Relaxed structures: MgSc5Ni4

Films of MgSc5Ni4 were cut with (110) or (101) faces. Each has the bulk's composition, and bare surfaces. Indices refer to the conventional cell of the ordered crystal (P4/mmm). The in-plane lattice was held at the bulk's, and all atoms relaxed.

MgSc5Ni4 (P4/mmm), relaxed in PBEsol:
{"group": "P4/mmm", "cell": {"a": 3.155, "c": 16.879}, "sites": [["Mg", "1d", 0.5, 0.5, 0.5], ["Ni", "2h", 0.5, 0.5, 0.0913], ["Ni", "2h", 0.5, 0.5, 0.2756], ["Sc", "1a", 0, 0, 0], ["Sc", "2g", 0, 0, 0.1823], ["Sc", "2g", 0, 0, 0.3619]]}

The (110) surface of MgSc5Ni4 (P4/mmm), 8.9 Å film, relaxed in r2SCAN:
40
Lattice="17.0141 0 0 0 4.4969 0 0 0 19.6922" pbc="T T F"
Sc 6.169 2.248 6.418
Sc 10.845 2.248 6.418
Mg 8.507 0 6.488
Sc 0 2.248 6.499
Sc 3.122 2.248 6.478
Sc 13.892 2.248 6.478
Ni 1.556 0 6.81
Ni 4.715 0 6.769
Ni 12.299 0 6.769
Ni 15.458 0 6.81
Ni 1.577 2.248 8.623
Ni 4.768 2.248 8.588
Ni 12.246 2.248 8.588
Ni 15.437 2.248 8.623
Sc 6.23 0 8.724
Sc 10.784 0 8.724
Mg 8.507 2.248 8.656
Sc 0 0 8.779
Sc 3.148 0 8.767
Sc 13.866 0 8.767
Sc 0 2.248 10.913
Sc 3.148 2.248 10.926
Sc 13.866 2.248 10.926
Mg 8.507 0 11.036
Sc 6.23 2.248 10.968
Sc 10.784 2.248 10.968
Ni 1.577 0 11.069
Ni 4.768 0 11.104
Ni 12.246 0 11.104
Ni 15.437 0 11.069
Ni 1.556 2.248 12.882
Ni 4.715 2.248 12.923
Ni 12.299 2.248 12.923
Ni 15.458 2.248 12.882
Sc 0 0 13.194
Sc 3.122 0 13.214
Sc 13.892 0 13.214
Mg 8.507 2.248 13.204
Sc 6.169 0 13.275
Sc 10.845 0 13.275

The (110) surface of MgSc5Ni4 (P4/mmm), 8.9 Å film, relaxed in PBEsol:
40
Lattice="16.8788 0 0 0 4.4612 0 0 0 19.6922" pbc="T T F"
Sc 6.118 2.231 6.442
Sc 10.761 2.231 6.442
Mg 8.439 0 6.504
Sc 0 2.231 6.511
Sc 3.094 2.231 6.493
Sc 13.785 2.231 6.493
Ni 1.543 0 6.827
Ni 4.67 0 6.792
Ni 12.209 0 6.792
Ni 15.335 0 6.827
Ni 1.561 2.231 8.608
Ni 4.725 2.231 8.577
Ni 12.153 2.231 8.577
Ni 15.318 2.231 8.608
Sc 6.177 0 8.738
Sc 10.702 0 8.738
Mg 8.439 2.231 8.667
Sc 0 0 8.79
Sc 3.119 0 8.779
Sc 13.76 0 8.779
Sc 0 2.231 10.902
Sc 3.119 2.231 10.913
Sc 13.76 2.231 10.913
Mg 8.439 0 11.025
Sc 6.177 2.231 10.954
Sc 10.702 2.231 10.954
Ni 1.561 0 11.084
Ni 4.725 0 11.115
Ni 12.153 0 11.115
Ni 15.318 0 11.084
Ni 1.543 2.231 12.865
Ni 4.67 2.231 12.9
Ni 12.209 2.231 12.9
Ni 15.335 2.231 12.865
Sc 0 0 13.181
Sc 3.094 0 13.199
Sc 13.785 0 13.199
Mg 8.439 2.231 13.188
Sc 6.118 0 13.25
Sc 10.761 0 13.25

The (101) surface of MgSc5Ni4 (P4/mmm), 12.4 Å film, relaxed in r2SCAN:
40
Lattice="17.3086 0 0 0 3.1798 0 0 0 24.838" pbc="T T F"
Sc 10.673 0 6.576
Ni 1.526 1.59 6.967
Sc 13.712 0 7.279
Ni 4.181 1.59 7.409
Mg 8.012 1.59 7.396
Sc 16.891 0 7.753
Ni 11.814 1.59 8.241
Sc 2.552 0 8.62
Sc 5.593 0 8.829
Ni 14.963 1.59 8.916
Sc 10.006 0 9.574
Ni 0.59 1.59 9.659
Sc 13.073 0 10.248
Ni 3.989 1.59 10.303
Mg 7.457 1.59 10.783
Sc 16.146 0 10.863
Ni 11.174 1.59 11.406
Sc 1.925 0 11.558
Sc 4.956 0 12.094
Ni 14.285 1.59 12.099
Sc 9.431 0 12.744
Ni 0.102 1.59 12.739
Sc 12.462 0 13.28
Ni 3.213 1.59 13.432
Sc 15.55 0 13.975
Mg 6.931 1.59 14.055
Ni 10.398 1.59 14.535
Sc 1.314 0 14.59
Ni 13.797 1.59 15.179
Sc 4.381 0 15.264
Ni 16.733 1.59 15.922
Sc 8.794 0 16.009
Sc 11.835 0 16.218
Ni 2.574 1.59 16.597
Sc 14.805 0 17.085
Mg 6.376 1.59 17.442
Ni 10.206 1.59 17.429
Sc 0.675 0 17.559
Ni 12.861 1.59 17.871
Sc 3.714 0 18.262

The (101) surface of MgSc5Ni4 (P4/mmm), 12.4 Å film, relaxed in PBEsol:
40
Lattice="17.171 0 0 0 3.1545 0 0 0 24.838" pbc="T T F"
Sc 10.596 0 6.625
Ni 1.508 1.577 7.013
Sc 13.6 0 7.315
Ni 4.143 1.577 7.449
Mg 7.943 1.577 7.427
Sc 16.751 0 7.783
Ni 11.716 1.577 8.297
Sc 2.527 0 8.654
Sc 5.545 0 8.856
Ni 14.842 1.577 8.948
Sc 9.916 0 9.588
Ni 0.575 1.577 9.682
Sc 12.969 0 10.266
Ni 3.963 1.577 10.327
Mg 7.391 1.577 10.796
Sc 16.016 0 10.878
Ni 11.081 1.577 11.404
Sc 1.916 0 11.565
Sc 4.922 0 12.105
Ni 14.166 1.577 12.114
Sc 9.351 0 12.733
Ni 0.107 1.577 12.724
Sc 12.357 0 13.273
Ni 3.192 1.577 13.434
Sc 15.428 0 13.96
Mg 6.882 1.577 14.042
Ni 10.31 1.577 14.511
Sc 1.304 0 14.572
Ni 13.698 1.577 15.156
Sc 4.356 0 15.25
Ni 16.602 1.577 15.89
Sc 8.728 0 15.982
Sc 11.745 0 16.184
Ni 2.557 1.577 16.541
Sc 14.693 0 17.055
Mg 6.33 1.577 17.411
Ni 10.13 1.577 17.389
Sc 0.673 0 17.523
Ni 12.765 1.577 17.825
Sc 3.676 0 18.213
